Relaxed structures: HfZrSnS6

In HfZrSnS6, one S atom in 24 (site 2 of 6) was replaced by Se or Bi. All runs used one cell of 36 atoms, in which the atoms and the lattice relaxed.

Se substituting for S (site 2 of 6) in HfZrSnS6 (P3m1), 1 in 24, relaxed in PBE+D3(BJ) (VASP):
{"group": "P3m1", "cell": {"a": 7.278, "c": 17.357}, "sites": [["Hf", "1b", "1/3", "2/3", 0.3359], ["Hf", "3d", 0.3335, 0.1668, 0.3357], ["S", "1a", 0, 0, 0.4183], ["S", "1a", 0, 0, 0.7498], ["S", "1c", "2/3", "1/3", 0.2528], ["S", "1c", "2/3", "1/3", 0.5816], ["S", "1c", "2/3", "1/3", 0.9118], ["S", "3d", 0.0001, 0.5, 0.7497], ["S", "3d", 0.1666, 0.3333, 0.5816], ["S", "3d", 0.1669, 0.3337, 0.253], ["S", "3d", 0.1669, 0.3337, 0.9122], ["S", "3d", 0.5001, 0.0001, 0.4185], ["S", "3d", 0.5004, 0.0008, 0.0836], ["Se", "1a", 0, 0, 0.0927], ["Sn", "1b", "1/3", "2/3", 0.9985], ["Sn", "3d", 0.3347, 0.1673, 0.9977], ["Zr", "1b", "1/3", "2/3", 0.6656], ["Zr", "3d", 0.3333, 0.1667, 0.6657]]}

Bi substituting for S (site 2 of 6) in HfZrSnS6 (P3m1), 1 in 24, relaxed in PBE+D3(BJ) (VASP):
{"group": "P3m1", "cell": {"a": 7.258, "c": 17.686}, "sites": [["Bi", "1a", 0, 0, 0.1111], ["Hf", "1b", "1/3", "2/3", 0.3398], ["Hf", "3d", 0.3345, 0.1673, 0.3413], ["S", "1a", 0, 0, 0.4217], ["S", "1a", 0, 0, 0.7478], ["S", "1c", "2/3", "1/3", 0.2588], ["S", "1c", "2/3", "1/3", 0.5819], ["S", "1c", "2/3", "1/3", 0.9079], ["S", "3d", 0.0006, 0.5003, 0.7473], ["S", "3d", 0.0015, 0.5008, 0.4219], ["S", "3d", 0.1662, 0.3324, 0.2584], ["S", "3d", 0.1663, 0.3326, 0.5816], ["S", "3d", 0.1726, 0.3452, 0.906], ["S", "3d", 0.5007, 0.0014, 0.0798], ["Sn", "1b", "1/3", "2/3", 0.9976], ["Sn", "3d", 0.3305, 0.1653, 0.9887], ["Zr", "1b", "1/3", "2/3", 0.6641], ["Zr", "3d", 0.3334, 0.1667, 0.6648]]}
